Relaxed structures: GeTiO4

Films of GeTiO4 with (100) faces were cut to different thicknesses. Each has the bulk's composition, and bare surfaces. Indices refer to the conventional cell of the ordered crystal (Cmmm). The in-plane lattice was held at the bulk's, and all atoms relaxed.

The (100) surface of GeTiO4 (Cmmm), 6.4 Å film, relaxed in PBEsol (Quantum ESPRESSO):
12
Lattice="2.891 0 0 0 6.4329 0 0 0 18.7532" pbc="T T F"
O 0 0 6.421
Ti 1.445 0 7.505
O 1.445 2.033 7.649
O 1.445 4.4 7.649
Ge 0 3.216 8.029
O 0 0 8.954
O 0 3.216 9.799
Ge 0 0 10.724
O 1.445 1.183 11.104
O 1.445 5.25 11.104
Ti 1.445 3.216 11.248
O 0 3.216 12.332

The (100) surface of GeTiO4 (Cmmm), 9.6 Å film, relaxed in PBEsol (Quantum ESPRESSO):
18
Lattice="2.891 0 0 0 6.4329 0 0 0 21.9545" pbc="T T F"
O 0 0 6.579
O 1.445 2.044 7.59
O 1.445 4.389 7.59
Ti 1.445 0 7.678
Ge 0 3.216 7.88
O 0 0 9.1
O 0 3.216 9.69
Ge 0 0 10.977
O 1.445 1.277 10.977
Ti 1.445 3.216 10.977
O 1.445 5.156 10.977
O 0 3.216 12.264
O 0 0 12.854
Ge 0 3.216 14.074
Ti 1.445 0 14.277
O 1.445 2.044 14.364
O 1.445 4.389 14.364
O 0 0 15.375

The (100) surface of GeTiO4 (Cmmm), 12.8 Å film, relaxed in PBEsol (Quantum ESPRESSO):
24
Lattice="2.891 0 0 0 6.4329 0 0 0 25.1559" pbc="T T F"
O 0 0 6.456
Ti 1.445 0 7.549
O 1.445 2.041 7.599
O 1.445 4.392 7.599
Ge 0 3.216 7.93
O 0 0 8.978
O 0 3.216 9.726
Ge 0 0 10.802
O 1.445 1.235 10.954
O 1.445 5.198 10.954
Ti 1.445 3.216 11.081
O 0 3.216 12.283
O 0 0 12.873
Ti 1.445 0 14.075
O 1.445 1.981 14.202
O 1.445 4.452 14.202
Ge 0 3.216 14.354
O 0 0 15.43
O 0 3.216 16.178
Ge 0 0 17.226
O 1.445 1.176 17.557
Ti 1.445 3.216 17.607
O 1.445 5.257 17.557
O 0 3.216 18.7
